Relaxed structures: La2NiPtO6

Films of La2NiPtO6 with (010) faces were cut to different thicknesses. Each has the bulk's composition, and bare surfaces. The in-plane lattice was held at the bulk's, and all atoms relaxed.

The (010) surface of La2NiPtO6 (P21/c), 5.7 Å film, spin-polarized, relaxed in r2SCAN:
20
Lattice="5.5643 0.0049 0 -0.0282 7.8964 0 0 0 18.1583" pbc="T T F"
O 1.039 0.003 6.62
O 1.161 3.954 6.703
Pt 2.764 0.002 7.479
Ni 2.726 3.95 7.497
La 0.176 2.008 7.739
La 0.165 5.891 7.744
O 2.653 2.019 7.885
O 2.655 5.879 7.892
O 4.382 3.948 8.079
O 4.409 7.898 8.435
O 1.641 3.947 9.723
O 1.586 7.894 10.079
O 5.451 1.933 10.266
O 5.421 5.97 10.274
La 2.961 1.945 10.414
La 2.944 5.959 10.42
Ni 5.522 0.004 10.661
Pt 5.532 3.953 10.679
O 3.957 0.008 11.455
O 3.807 3.954 11.538

The (010) surface of La2NiPtO6 (P21/c), 5.7 Å film, spin-polarized, relaxed in PBEsol:
20
Lattice="5.4903 0 0 -0.0346 7.8269 0 0 0 18.1583" pbc="T T F"
O 1.016 0.003 6.616
O 1.125 3.914 6.693
Pt 2.72 0.001 7.517
Ni 2.673 3.914 7.527
La 0.171 1.981 7.736
La 0.155 5.846 7.733
O 2.624 1.994 7.913
O 2.61 5.832 7.912
O 4.33 3.913 8.111
O 4.381 7.824 8.447
O 1.653 3.91 9.712
O 1.602 -0.001 10.048
O 5.372 1.919 10.247
O 5.352 5.907 10.246
La 2.918 1.933 10.425
La 2.899 5.895 10.422
Ni 5.436 0 10.631
Pt 5.448 3.914 10.642
O 3.888 0 11.465
O 3.743 3.916 11.543

The (010) surface of La2NiPtO6 (P21/c), 8.5 Å film, spin-polarized, relaxed in PBEsol (doubtful):
30
Lattice="5.4903 0 0 -0.0346 7.8269 0 0 0 20.9931" pbc="T T F"
O 1.216 0.069 6.618
O 1.231 3.698 6.826
La 0.218 5.823 7.281
Pt 2.96 0.013 7.515
O 3.361 1.97 7.578
O 2.535 5.819 7.7
Ni 2.765 3.772 7.808
La 0.261 1.834 7.922
O 4.46 4.259 8.737
O 4.571 7.442 8.653
O 1.696 3.556 9.472
O 1.556 0.296 9.582
La 2.82 5.955 10.099
O 4.986 1.947 10.345
Ni 0 0 10.497
Pt -0.017 3.913 10.497
O 0.47 5.88 10.648
La 2.635 1.871 10.894
O 3.9 7.531 11.411
O 3.76 4.271 11.521
O 0.885 0.385 12.34
O 0.996 3.568 12.256
La 5.195 5.993 13.071
Ni 2.691 4.055 13.185
O 2.92 2.008 13.293
O 2.095 5.857 13.415
Pt 2.496 7.814 13.478
La 5.238 2.004 13.712
O 4.225 4.129 14.167
O 4.24 7.758 14.375

The (010) surface of La2NiPtO6 (P21/c), 11.3 Å film, spin-polarized, relaxed in r2SCAN:
40
Lattice="5.5643 0.0049 0 -0.0282 7.8964 0 0 0 23.8278" pbc="T T F"
O 1.101 0.126 6.639
O 0.975 3.803 6.801
La 0.126 5.887 7.447
Pt 2.793 0.056 7.598
O 3.241 1.981 7.63
O 2.471 5.935 7.748
Ni 2.627 3.84 7.765
La 0.101 1.956 7.885
O 4.397 4.316 8.804
O 4.409 7.567 8.761
O 1.57 0.319 9.447
O 1.67 3.623 9.465
La 2.859 5.956 10.176
O 5.073 1.986 10.357
Ni 5.556 0.042 10.519
Pt 5.528 3.954 10.487
O 0.437 5.926 10.536
La 2.732 1.965 10.809
O 3.873 4.312 11.624
O 3.85 7.568 11.663
O 1.105 0.361 12.204
O 1.082 3.617 12.164
La 5.5 5.916 13.019
Pt 2.76 0.003 13.34
O 3.234 1.98 13.291
Ni 2.76 3.988 13.309
O 2.276 5.932 13.471
La 0.091 2.005 13.651
O 4.338 4.269 14.381
O 4.438 7.574 14.363
O 1.629 0.366 15.024
O 1.64 3.616 15.067
La 2.869 5.907 15.943
O 5.267 1.989 16.08
Ni 5.395 7.791 16.063
Pt -0.003 4.002 16.23
O 0.445 5.927 16.198
La 2.922 1.941 16.381
O 3.743 7.754 17.027
O 3.869 4.076 17.189

The (010) surface of La2NiPtO6 (P21/c), 11.3 Å film, spin-polarized, relaxed in PBEsol:
40
Lattice="5.4903 0 0 -0.0346 7.8269 0 0 0 23.8278" pbc="T T F"
O 1.069 0.112 6.652
O 1.102 3.743 6.846
La 0.111 5.891 7.386
Pt 2.803 0.048 7.62
O 3.224 2.011 7.726
Ni 2.641 3.824 7.81
O 2.414 5.84 7.751
La 0.132 1.87 7.899
O 4.337 4.303 8.78
O 4.407 7.467 8.798
O 1.461 0.269 9.518
O 1.636 3.598 9.479
La 2.803 5.934 10.133
O 4.984 1.951 10.329
Pt 5.419 3.92 10.488
Ni 5.462 0.046 10.577
O 0.411 5.89 10.607
La 2.664 1.931 10.803
O 3.756 4.293 11.611
O 3.755 7.503 11.651
O 1.029 0.38 12.217
O 1.027 3.59 12.177
La 5.392 5.844 13.024
O 3.174 1.977 13.221
Pt 2.691 0.006 13.34
Ni 2.7 3.959 13.251
O 2.222 5.864 13.499
La 0.075 2.021 13.695
O 4.189 4.183 14.31
O 4.364 7.511 14.349
O 1.609 0.389 15.048
O 1.679 3.553 15.03
La 2.86 5.783 15.929
Ni 5.369 7.738 16.018
O 5.176 1.927 16.077
O 0.462 5.924 16.102
Pt 0.04 3.962 16.208
La 2.874 1.977 16.442
O 3.83 7.656 16.982
O 3.797 4.025 17.175
